Relaxed structures: B2PAs

Films of B2PAs with (110) faces were cut to different thicknesses. Each has the bulk's composition, and bare surfaces. The in-plane lattice was held at the bulk's, and all atoms relaxed.

The (110) surface of B2PAs (I-42d), 6.6 Å film, relaxed in HSE06:
16
Lattice="5.6855 0.0002 0 -1.8877 5.363 0 0 0 18.0479" pbc="T T F"
As 4.715 2.684 6.363
P 0.99 5.351 6.433
B 0.804 3.51 6.887
B 4.58 0.726 6.957
B 1.927 0.586 8.101
As 1.975 2.623 8.216
B 3.893 3.35 8.238
P -1.794 5.303 8.209
B 4.836 0.669 9.81
P -0.85 2.622 9.839
As 1.031 5.305 9.831
B 0.983 3.268 9.947
B 3.636 3.408 11.091
B 1.748 0.828 11.161
P 1.934 2.67 11.615
As 5.659 0.003 11.685

The (110) surface of B2PAs (I-42d), 6.6 Å film, relaxed in PBEsol:
16
Lattice="5.6808 0.0005 0 -1.8858 5.3587 0 0 0 18.0479" pbc="T T F"
As 4.706 2.684 6.369
P 0.992 5.346 6.441
B 0.801 3.507 6.891
B 4.576 0.727 6.963
B 1.926 0.585 8.099
As 1.975 2.621 8.213
B 3.891 3.349 8.246
P -1.789 5.298 8.206
B 4.834 0.67 9.802
P -0.846 2.619 9.842
As 1.032 5.3 9.835
B 0.983 3.264 9.949
B 3.633 3.406 11.085
B 1.744 0.827 11.157
P 1.935 2.667 11.606
As 5.648 0.005 11.679

The (110) surface of B2PAs (I-42d), 6.6 Å film, relaxed in r2SCAN:
16
Lattice="5.7009 0.0001 0 -1.8929 5.3775 0 0 0 18.0479" pbc="T T F"
As 4.732 2.69 6.359
P 0.997 5.361 6.436
B 4.595 0.728 6.946
B 0.809 3.516 6.877
B 1.928 0.591 8.098
As 1.978 2.632 8.208
B 3.899 3.362 8.236
P -1.802 5.32 8.203
B 4.846 0.673 9.812
P -0.855 2.631 9.845
As 1.032 5.321 9.84
B 0.982 3.279 9.95
B 3.649 3.416 11.102
B 1.756 0.827 11.171
P 1.943 2.673 11.612
As 5.678 0.001 11.689

The (110) surface of B2PAs (I-42d), 8.2 Å film, relaxed in HSE06:
20
Lattice="5.6855 0.0002 0 -1.8877 5.363 0 0 0 19.6895" pbc="T T F"
P 2.859 0.004 6.437
As 4.702 2.696 6.354
B 4.565 0.738 6.942
B 0.783 3.526 6.892
B 1.918 0.592 8.123
As 1.97 2.631 8.216
B 3.891 3.354 8.242
P -1.804 5.308 8.18
B 4.82 0.683 9.763
P -0.888 2.642 9.845
As 1 5.332 9.845
B 0.968 3.271 9.927
B 3.826 3.261 11.447
P 1.979 2.621 11.51
As -1.816 5.312 11.474
B 1.978 0.676 11.566
B 0.831 3.493 12.748
B 4.519 0.772 12.797
As 4.715 2.714 13.335
P 0.957 5.347 13.252

The (110) surface of B2PAs (I-42d), 8.2 Å film, relaxed in PBEsol:
20
Lattice="5.6808 0.0005 0 -1.8858 5.3587 0 0 0 19.6895" pbc="T T F"
P 2.858 0.006 6.443
As 4.693 2.695 6.356
B 4.561 0.74 6.948
B 0.777 3.526 6.899
B 1.919 0.589 8.125
As 1.97 2.629 8.215
B 3.892 3.351 8.248
P -1.799 5.302 8.175
B 4.817 0.682 9.757
P -0.885 2.638 9.845
As 1.001 5.326 9.845
B 0.968 3.268 9.933
B 3.824 3.255 11.442
P 1.98 2.617 11.515
As -1.814 5.307 11.475
B 1.979 0.674 11.565
B 0.828 3.49 12.742
B 4.51 0.777 12.791
P 0.954 5.341 13.247
As 4.708 2.717 13.334

The (110) surface of B2PAs (I-42d), 8.2 Å film, relaxed in r2SCAN:
20
Lattice="5.7009 0.0001 0 -1.8929 5.3775 0 0 0 19.6895" pbc="T T F"
As 4.719 2.701 6.346
P 2.871 0 6.434
B 4.58 0.739 6.928
B 0.787 3.533 6.879
B 1.921 0.595 8.118
As 1.973 2.64 8.206
B 3.899 3.365 8.239
P -1.812 5.324 8.171
B 4.831 0.685 9.763
P -0.892 2.65 9.845
As 1.001 5.347 9.845
B 0.969 3.282 9.926
P 1.981 2.63 11.518
B 3.833 3.271 11.451
As -1.823 5.328 11.483
B 1.981 0.68 11.571
B 4.534 0.773 12.81
B 0.835 3.5 12.761
As 4.731 2.719 13.343
P 0.964 5.358 13.256

The (110) surface of B2PAs (I-42d), 9.8 Å film, relaxed in HSE06:
24
Lattice="5.6855 0.0002 0 -1.8877 5.363 0 0 0 21.3311" pbc="T T F"
As 4.697 2.699 6.348
P 2.849 0.008 6.455
B 4.557 0.746 6.948
B 0.776 3.526 6.894
B 1.903 0.601 8.132
As 1.961 2.638 8.217
B 3.88 3.362 8.23
P -1.816 5.315 8.188
B 4.812 0.689 9.779
P -0.895 2.649 9.819
As 0.994 5.332 9.844
B 0.963 3.273 9.931
B 3.805 3.273 11.4
P 1.948 2.65 11.512
As -1.849 5.332 11.487
B 1.969 0.689 11.552
As -0.882 2.638 13.114
B 1.038 3.361 13.101
P 1.027 5.315 13.143
B 4.746 0.601 13.199
B 1.715 0.746 14.383
B 3.619 3.526 14.437
P 0.006 0.008 14.877
As 1.854 2.699 14.983

The (110) surface of B2PAs (I-42d), 9.8 Å film, relaxed in PBEsol:
24
Lattice="5.6808 0.0005 0 -1.8858 5.3587 0 0 0 21.3311" pbc="T T F"
As 4.688 2.698 6.353
P 2.847 0.01 6.468
B 0.769 3.525 6.903
B 4.553 0.748 6.957
B 1.901 0.6 8.137
As 1.96 2.636 8.216
B 3.879 3.36 8.238
P -1.812 5.309 8.186
B 4.809 0.689 9.776
P -0.891 2.646 9.819
As 0.995 5.326 9.846
B 0.963 3.269 9.935
B 3.803 3.269 11.396
P 1.95 2.646 11.512
As -1.845 5.326 11.485
B 1.968 0.689 11.555
As -0.88 2.636 13.115
B 1.039 3.36 13.093
P 1.029 5.31 13.145
B 4.741 0.601 13.194
B 1.713 0.747 14.374
B 3.61 3.525 14.428
P 0.007 0.009 14.863
As 1.847 2.698 14.978

The (110) surface of B2PAs (I-42d), 9.8 Å film, relaxed in r2SCAN:
24
Lattice="5.7009 0.0001 0 -1.8929 5.3775 0 0 0 21.3311" pbc="T T F"
As 4.714 2.704 6.34
P 2.861 0.004 6.451
B 4.573 0.746 6.933
B 0.781 3.533 6.88
B 1.905 0.605 8.126
As 1.964 2.646 8.205
B 3.888 3.373 8.227
P -1.823 5.331 8.177
B 4.823 0.692 9.777
P -0.898 2.657 9.818
As 0.996 5.347 9.842
B 0.964 3.283 9.928
B 3.814 3.283 11.403
P 1.952 2.657 11.513
As -1.855 5.347 11.489
B 1.973 0.692 11.554
As -0.886 2.646 13.126
B 1.038 3.373 13.104
B 4.755 0.605 13.206
P 1.027 5.331 13.154
B 1.722 0.746 14.398
B 3.631 3.533 14.451
P 0.011 0.004 14.88
As 1.863 2.704 14.991

The (110) surface of B2PAs (I-42d), 11.5 Å film, relaxed in HSE06:
28
Lattice="5.6855 0.0002 0 -1.8877 5.363 0 0 0 22.9727" pbc="T T F"
As 4.689 2.704 6.349
P 2.842 0.014 6.449
B 4.55 0.751 6.948
B 0.77 3.532 6.888
B 1.899 0.605 8.13
As 1.954 2.642 8.208
B 3.873 3.366 8.233
P -1.822 5.32 8.191
B 4.804 0.695 9.784
P -0.903 2.656 9.823
As 0.987 5.337 9.843
B 0.955 3.278 9.916
B 3.803 3.274 11.416
P 1.942 2.651 11.486
As -1.847 5.334 11.486
B 1.972 0.689 11.557
As -0.909 2.66 13.13
B 1.023 3.374 13.056
P 0.993 5.333 13.149
B 4.737 0.6 13.189
B 1.909 0.593 14.739
As 1.955 2.643 14.765
B 3.858 3.371 14.842
P -1.826 5.315 14.781
B 4.6 0.822 16.025
B 0.722 3.464 16.085
P 4.729 2.678 16.524
As 2.804 0.042 16.624

The (110) surface of B2PAs (I-42d), 11.5 Å film, relaxed in PBEsol:
28
Lattice="5.6808 0.0005 0 -1.8858 5.3587 0 0 0 22.9727" pbc="T T F"
As 4.679 2.704 6.353
P 2.839 0.016 6.46
B 0.763 3.531 6.896
B 4.545 0.753 6.956
B 1.897 0.604 8.136
As 1.953 2.64 8.207
B 3.872 3.364 8.241
P -1.819 5.315 8.19
B 4.802 0.695 9.783
P -0.9 2.652 9.824
As 0.988 5.332 9.845
B 0.955 3.274 9.921
B 3.801 3.269 11.414
P 1.943 2.647 11.486
As -1.842 5.328 11.486
B 1.974 0.688 11.559
As -0.906 2.657 13.128
B 1.024 3.372 13.052
P 0.994 5.327 13.149
B 4.733 0.599 13.19
B 1.907 0.59 14.731
As 1.953 2.64 14.766
B 3.856 3.369 14.837
P -1.822 5.31 14.783
B 4.594 0.822 16.017
B 0.717 3.467 16.077
P 4.723 2.676 16.513
As 2.798 0.048 16.619

The (110) surface of B2PAs (I-42d), 11.5 Å film, relaxed in r2SCAN:
28
Lattice="5.7009 0.0001 0 -1.8929 5.3775 0 0 0 22.9727" pbc="T T F"
As 4.706 2.709 6.338
P 2.854 0.009 6.443
B 4.565 0.751 6.93
B 0.774 3.539 6.872
B 1.901 0.608 8.122
As 1.958 2.65 8.195
B 3.881 3.377 8.227
P -1.829 5.336 8.178
B 4.816 0.698 9.78
P -0.906 2.663 9.819
As 0.989 5.352 9.839
B 0.956 3.287 9.913
B 3.812 3.283 11.415
P 1.947 2.659 11.486
As -1.852 5.348 11.486
B 1.977 0.692 11.557
As -0.912 2.668 13.134
B 1.025 3.384 13.06
B 4.749 0.603 13.193
P 0.995 5.348 13.154
B 1.912 0.596 14.746
As 1.958 2.651 14.778
P -1.833 5.331 14.795
B 3.866 3.383 14.851
B 4.615 0.822 16.043
B 0.727 3.472 16.101
P 4.747 2.682 16.53
As 2.815 0.039 16.635
